Computed properties of Rh8Al5Ga3 (P1)

Rh8Al5Ga3 was built from PdAl (P213) by replacing Pd by Rh, then replacing 37.5% of the Al by Ga in an ordered pattern.

We optimised the atoms and lattice with plane-wave r2SCAN in our DFT code. For comparison we relaxed it with the machine-learned potential PET-OMAD-S+D3(BJ).

Computing times, on virtual CPUs of a shared AMD EPYC server
Method | k-points | One run
r2SCAN (our DFT code) | 5×5×5 | 2.7 min on 2 CPUs
r2SCAN (GPAW) | 5×5×5 | not given
TM (VASP) | 5×5×5 | not given
HSE06 (our DFT code) | 3×3×3 | 2.1 min on 2 CPUs
PET-OMAD-S+D3(BJ) | n/a | under 1 s on 1 CPU
PBEsol+DMFT (w2dynamics) | 6×6×6 | not given
One run is the wall time to compute the 16-atom cell from scratch, at fixed geometry with those k-points, plus any analysis of its bands, orbitals and charges, which differs between methods. DMFT's k-points and times are for primitive cells, which can have fewer atoms, and one run covers its bands and all the iterations of its loop.

The crystal is triclinic, P1 (No. 1), with a = 6.781 Å, b = 6.787 Å, c = 6.791 Å, α = 90.0°, β = 119.9°, γ = 120.0°. Its sites are Al (0.595, 0.206, 0.798), (0.593, 0.704, 0.298), (0.092, 0.390, 0.797), (0.906, 0.701, 0.795), (0.908, 0.203, 0.297); Ga (0.091, 0.890, 0.297), (0.407, 0.204, 0.109), (0.407, 0.702, 0.610); Rh (0.893, 0.053, 0.946), (0.894, 0.551, 0.448), (0.396, 0.343, 0.448), (0.396, 0.843, 0.948), (0.104, 0.052, 0.657), (0.103, 0.552, 0.155), (0.605, 0.553, 0.948), (0.607, 0.054, 0.448).

Property | r2SCAN | PET-OMAD-S+D3(BJ)
Formation energy (eV/atom) | −0.861 | −0.821
Volume per atom (Å³) | 13.83 | 13.23
Bulk modulus (GPa) | n/a | 198

It has no band gap in r2SCAN. Dynamical mean-field theory (PBEsol+DMFT in w2dynamics; U = 4.5 eV and J = 0.67 eV on Rh d) describes the paramagnet at 600 K. Such results depend on U and J. The paramagnet is a semimetal, or has a gap too narrow to survive at this temperature. It has no large unscreened d moment.

At 0 K, PBEsol in our DFT code finds no imaginary vibration at the zone centre.